Relaxed structures: BaSnZr2O6

In BaSnZr2O6, every Zr atom was replaced by Nb, Hf or Pb. Each began in the structure of BaSnZr2O6, and the atoms and the lattice relaxed within its symmetry.

BaSnPb2O6 (P4/mmm), held on the lattice of BaSnZr2O6, relaxed in PBEsol (VASP):
{"group": "P4/mmm", "cell": {"a": 4.162, "c": 8.318}, "sites": [["Ba", "1d", 0.5, 0.5, 0.5], ["O", "1a", 0, 0, 0], ["O", "1b", 0, 0, 0.5], ["O", "4i", 0, 0.5, 0.2464], ["Pb", "2g", 0, 0, 0.2474], ["Sn", "1c", 0.5, 0.5, 0]]}
